Computed properties of Zr3WN6 (Cmc21)

The starting structure is a calculated one from the Alexandria database (agm006052686).

How was it computed?
The geometry is from r2SCAN (VASP, 520 eV cutoff) under symmetry constraints. Single-point runs followed with the hybrid HSE06 (VASP). Values from PBEsol (Quantum ESPRESSO) follow a separate relaxation.

Computing times, on virtual CPUs of a shared Intel Xeon server
Method | k-points | One run
r2SCAN (VASP) | 3×3×4 | not given
r2SCAN (GPAW) | 3×3×4 | 37 min on 8 CPUs
PBEsol (Quantum ESPRESSO) | 3×3×4 | not given
GLLB-SC (GPAW) | 3×3×4 | 6.5 min on 2 CPUs
r2SCAN0 (VASP) | 2×2×2 | not given
HSE06 (VASP) | 2×2×2 | not given
One run is the wall time to compute the 20-atom cell from scratch, at fixed geometry with those k-points, plus any analysis of its bands, orbitals and charges, which differs between methods.

Spin-orbit coupling is left out of the properties listed below, though the crystal holds W.

Where are the atoms?
data_Zr3WN6
_symmetry_space_group_name_H-M 'Cmc21'
_symmetry_Int_Tables_number 36
_cell_length_a 8.597
_cell_length_b 10.938
_cell_length_c 5.326
_cell_angle_alpha 90
_cell_angle_beta 90
_cell_angle_gamma 90
loop_
_atom_site_label
_atom_site_fract_x
_atom_site_fract_y
_atom_site_fract_z
N1 0 0.7128 0.2714
N2 0 0.4573 0.2791
N3 0.1616 0.019 0.7201
N4 0.1635 0.2299 0.2441
Zr1 0 0.0951 0.9976
Zr2 0.3047 0.0959 0.444
W1 0 0.2989 0.4166

What does the calculation predict?
Method | Band gap (eV) | Formation energy (eV/atom) | Volume per atom (Å³) | Harmonic-mean electron mass (m_e)
r2SCAN | 1.96 | −1.463 | 12.52 | 0.950
HSE06 | 2.60 | n/a | n/a | n/a
PBEsol | 1.51 | −1.357 | 12.23 | 0.875

In r2SCAN the gap is indirect; the valence edge is mainly N p; the conduction edge is mainly Zr d and W d. r2SCAN0 typically makes a semiconductor's gap 0.7 eV too wide. The hybrid r2SCAN0 in the program VASP disagrees on the band gap, giving 3.60 eV.

What is known of its stability?
At 0 K, the machine-learned potential PET-OMAD-S finds no imaginary vibration in a supercell of 40 atoms.